Trigonal Ta2VTiC2 from first principles

This crystal was derived from Ta2VMoC2 (P3m1; itself made from Ta2C by substitution) by replacing Mo by Ti.

How was it computed?
PBEsol: plane-wave DFT, gave the structure
MACE-MPA-0: machine-learned potential, relaxed for itself

Computing times, on virtual CPUs of a shared Intel Xeon (Granite Rapids) server
Method | k-points | One run
PBEsol | 13×13×4 | 49 s on 1 CPU
r2SCAN | 13×13×4 | 2.2 min on 2 CPUs
MACE-MPA-0 | n/a | under 1 s on 1 CPU
One run is the wall time to compute the 6-atom cell from scratch, at fixed geometry with those k-points, plus any analysis of its bands, orbitals and charges, which differs between methods.

PBEsol: This metal's shear constants change too much with the k-mesh or smearing to give. The formation energy's elemental references include diamond-cubic C. The plasma energy is the unscreened one, from the bands' slopes on the Fermi surface, which was sampled on a fine grid of its own, and not on the k-mesh. It is not the plasmon's energy, which is shifted by transitions between bands. Among metals that have been measured, Drude fits to optical data mostly come within 10% of such values for simple and noble metals. They are up to about 40% lower for transition metals and their compounds, and lower still for strongly correlated ones. The mean over directions is a root mean square. Spin-orbit coupling can matter with Ta: in tests on metals with 5d elements, it lowered the plasma energy by 5% typically and 17% at most. The product ρλ of resistivity and mean free path follows from the Fermi surface alone, which was sampled on a fine grid of its own, and not on the k-mesh. It assumes one mean free path λ for all electrons, and gives neither ρ nor λ by itself. The smaller it is, the less resistivity a thin film's or wire's surfaces add. As a guide to real films it is rough: among metals that have been measured, fits to resistivity against thickness match it for some, and are larger for most, at times tenfold. The mean over directions is a harmonic one. Spin-orbit coupling can matter with Ta: in tests on W and Pt, it raised ρλ by 10 to 25%.

Where are the atoms?
The crystal is trigonal (P3m1). Its primitive cell in POSCAR format:
Ta2VTiC2
1.0
3.0247 0 0
-1.5123 2.6195 0
0 0 9.5862
C V Ti Ta
2 1 1 2
Direct
0.3333 0.6667 0.9956
0.3333 0.6667 0.5092
0.6667 0.3333 0.62
0 0 0.383
0.6667 0.3333 0.1286
0 0 0.8636

What does the calculation predict?
Property | PBEsol | MACE-MPA-0
Formation energy (eV/atom) | −0.582 | −0.590
Volume per atom (Å³) | 12.66 | 12.96
Drude plasma energy (mean over directions), in eV | 2.94 | n/a
Resistivity times mean free path, ρλ (mean over directions), in 10⁻¹⁶ Ω m² | 14.2 | n/a

It has no band gap in PBEsol, and the states at the Fermi level are mainly Ta d, Ti d and V d.

What is known of its stability?
At 0 K, PBEsol finds an imaginary vibration in a supercell of 108 atoms, which may only come from too few k-points.